Relaxed structures: Cs

Films of Cs with (0001) faces were cut to different thicknesses. Each has the bulk's composition, and bare surfaces. The in-plane lattice was held at the bulk's, and all atoms relaxed.

Cs (P63/mmc), relaxed in LDA (CP2K):
{"group": "P6_3/mmc", "cell": {"a": 5.264, "c": 8.446}, "sites": [["Cs", "2c", "1/3", "2/3", 0.25]]}

The (0001) surface of Cs (P63/mmc), 4.4 Å film, relaxed in PBE (VASP):
1
Lattice="5.5523 0 0 -2.7761 4.8084 0 0 0 13" pbc="T T F"
Cs 2.776 1.603 6.5

The (0001) surface of Cs (P63/mmc), 4.4 Å film, relaxed in LDA (CP2K):
1
Lattice="5.2616 0 0 -2.6308 4.5567 0 0 0 13" pbc="T T F"
Cs 2.631 1.519 6.5

The (0001) surface of Cs (P63/mmc), 8.8 Å film, relaxed in PBE (VASP):
2
Lattice="5.5523 0 0 -2.7761 4.8084 0 0 0 17.4043" pbc="T T F"
Cs 2.776 1.603 6.49
Cs 0 3.206 10.914

The (0001) surface of Cs (P63/mmc), 8.8 Å film, relaxed in LDA (CP2K):
2
Lattice="5.2616 0 0 -2.6308 4.5567 0 0 0 17.4043" pbc="T T F"
Cs 2.631 1.519 6.579
Cs 0 3.038 10.825

The (0001) surface of Cs (P63/mmc), 13.2 Å film, relaxed in PBE (VASP):
3
Lattice="5.5523 0 0 -2.7761 4.8084 0 0 0 21.8085" pbc="T T F"
Cs 2.776 1.603 6.491
Cs 0 3.206 10.904
Cs 2.776 1.603 15.318

The (0001) surface of Cs (P63/mmc), 13.2 Å film, relaxed in LDA (CP2K):
3
Lattice="5.2616 0 0 -2.6308 4.5567 0 0 0 21.8085" pbc="T T F"
Cs 2.631 1.519 6.65
Cs 0 3.038 10.904
Cs 2.631 1.519 15.158

The (0001) surface of Cs (P63/mmc), 17.6 Å film, relaxed in PBE (VASP):
4
Lattice="5.5523 0 0 -2.7761 4.8084 0 0 0 26.2128" pbc="T T F"
Cs 2.776 1.603 6.49
Cs 0 3.206 10.911
Cs 2.776 1.603 15.302
Cs 0 3.206 19.723

The (0001) surface of Cs (P63/mmc), 17.6 Å film, relaxed in LDA (CP2K):
4
Lattice="5.2616 0 0 -2.6308 4.5567 0 0 0 26.2128" pbc="T T F"
Cs 2.631 1.519 6.756
Cs 0 3.038 10.997
Cs 2.631 1.519 15.216
Cs 0 3.038 19.457
